Relaxed structures: ScCu2InO4

Biaxial strain was applied to ScCu2InO4 in the (010) plane. Positive strain is tensile. Indices refer to the conventional cell of the ordered crystal (C2/m). On the hexagonal axes of the simpler crystal in which Sc and In aren't told apart, (010) is of the type {11-20}. The atoms and the rest of the lattice relaxed, so that the only stress is the imposed one.

ScCu2InO4 (C2/m), relaxed in PBEsol (GPAW):
{"group": "C2/m", "cell": {"a": 11.634, "b": 3.247, "c": 5.651, "beta": 99.5}, "sites": [["Cu", "4i", 0.2488, 0.5, 0.7307], ["In", "2b", 0, 0.5, 0], ["O", "4i", 0.0895, 0.5, 0.6875], ["O", "4i", 0.0912, 0, 0.2043], ["Sc", "2c", 0, 0, 0.5]]}

ScCu2InO4 (C2/m), -1.5% biaxial strain in the (010) plane, relaxed in PBEsol (GPAW):
{"group": "C2/m", "cell": {"a": 11.46, "b": 3.295, "c": 5.567, "beta": 99.5}, "sites": [["Cu", "4i", 0.2489, 0.5, 0.729], ["In", "2b", 0, 0.5, 0], ["O", "4i", 0.0888, 0.5, 0.6858], ["O", "4i", 0.0904, 0, 0.2019], ["Sc", "2c", 0, 0, 0.5]]}

ScCu2InO4 (C2/m), -3% biaxial strain in the (010) plane, relaxed in PBEsol (GPAW):
{"group": "C2/m", "cell": {"a": 11.285, "b": 3.349, "c": 5.482, "beta": 99.5}, "sites": [["Cu", "4i", 0.2491, 0.5, 0.7264], ["In", "2b", 0, 0.5, 0], ["O", "4i", 0.088, 0.5, 0.6835], ["O", "4i", 0.0895, 0, 0.1988], ["Sc", "2c", 0, 0, 0.5]]}

ScCu2InO4 (C2/m), -4.5% biaxial strain in the (010) plane, relaxed in PBEsol (GPAW):
{"group": "C2/m", "cell": {"a": 11.111, "b": 3.407, "c": 5.397, "beta": 99.5}, "sites": [["Cu", "4i", 0.2493, 0.5, 0.7227], ["In", "2b", 0, 0.5, 0], ["O", "4i", 0.0871, 0.5, 0.6809], ["O", "4i", 0.0885, 0, 0.1952], ["Sc", "2c", 0, 0, 0.5]]}

ScCu2InO4 (C2/m), -4.5% biaxial strain in the (010) plane, other dimensions held, relaxed in PBEsol (GPAW):
{"group": "C2/m", "cell": {"a": 11.111, "b": 3.247, "c": 5.397, "beta": 99.5}, "sites": [["Cu", "4i", 0.249, 0.5, 0.7159], ["In", "2b", 0, 0.5, 0], ["O", "4i", 0.0883, 0.5, 0.6842], ["O", "4i", 0.0901, 0, 0.1986], ["Sc", "2c", 0, 0, 0.5]]}
